Crystal record: Ca2CoO3 (C2/m)

Ca2CoO3 was derived from Ca2MnO3 (Immm) by replacing Mn by Co.

VASP relaxed the cell in PBEsol, with PBE PAW potentials (O, Ca_sv, Co), a 520 eV cutoff, Gaussian smearing of 0.1 eV. A copy was also relaxed with the machine-learned potential PET-OMat-S.

Computing times, on virtual CPUs of a shared Intel Xeon server
Method | k-points | One run
PBEsol (VASP) | 7×7×6 | not given
HSE06 (VASP) | 4×4×3 | not given
PET-OMat-S | n/a | under 1 s on 1 CPU
PBEsol+DMFT (w2dynamics) | 12×12×12 | 10 min on 8 CPUs
One run is the wall time to compute the 12-atom cell from scratch, at fixed geometry with those k-points, plus any analysis of its bands, orbitals and charges, which differs between methods. DMFT's k-points and times are for primitive cells, which can have fewer atoms, and one run covers its bands and all the iterations of its loop.

To within 0.02 Å, the relaxed crystal has the higher symmetry Immm. In a test of crystals so near a higher symmetry, about one in twenty had stopped over 1 meV per atom short of its minimum. Relaxed with PBEsol (Quantum ESPRESSO) in place of PBEsol (VASP), this cell has a mean distance to the nearest neighbour of 2.15 Å in place of 2.20 Å, so its geometry is uncertain. PBEsol often misses the gap of magnetic compounds like this one. Optical values are for the mean permittivity over polarisations, from direct transitions, broadened by 0.1 eV or more, and lack excitons, local fields and phonons. They have a k-mesh of their own (10×10×8), which can leave them a few per cent off. In tests on transparent crystals, the index at 589 nm was typically 11% too high in PBEsol and 6% too high in r2SCAN. Where d or f shells are partly filled, semilocal DFT can put their empty levels several eV too low, or make an insulator a metal, and the spectrum is then far off. Bulk Ca2CoO3 was computed with one antiparallel order, which can lower its symmetry. At its relaxed geometry under PBEsol, the parallel order ends about 30 meV per magnetic atom lower, so the moment, gap and stability given are not the ground state's.

Property | Method and value
Formation energy (eV/atom) | PBEsol gives −2.164
Volume per atom (Å³) | PBEsol gives 11.95, PET-OMat-S gives 12.65
Reflectance at 589 nm (%) | PBEsol gives 21.8
Refractive index at 589 nm | PBEsol gives 2.74

It has no band gap in PBEsol. Dynamical mean-field theory (PBEsol+DMFT in w2dynamics; U = 8.1 eV and J = 0.88 eV on Co d; a static U of 8 eV on O p) describes the paramagnet at 600 K. Such results depend on U and J, and a gap is typically 0.6 eV off. The paramagnet is an insulator, whose states are 90% Co d just below the gap and 83% just above. It has a gap of about 4.1 eV and unscreened d moments of up to 2.9 μB.

At 0 K, PET-OMat-S finds it unstable, with imaginary vibration at the zone centre (down to 84i cm⁻¹).

The crystal is monoclinic (C2/m). Its primitive cell in POSCAR format:
Ca2CoO3
1.0
2.3248 4.7782 -1.6133
-2.3248 4.7782 1.6133
4.6501 0 3.2277
O Ca Co
6 4 2
Direct
0.2495 0.7505 0.2494
0.8991 0.3997 0.2502
0.1009 0.6003 0.7498
0.7505 0.2495 0.7506
0.3997 0.8991 0.7498
0.6003 0.1009 0.2502
0.3351 0.3351 0
0.6649 0.6649 0
0.8352 0.8352 0.5
0.1648 0.1648 0.5
0 0 0
0.5 0.5 0.5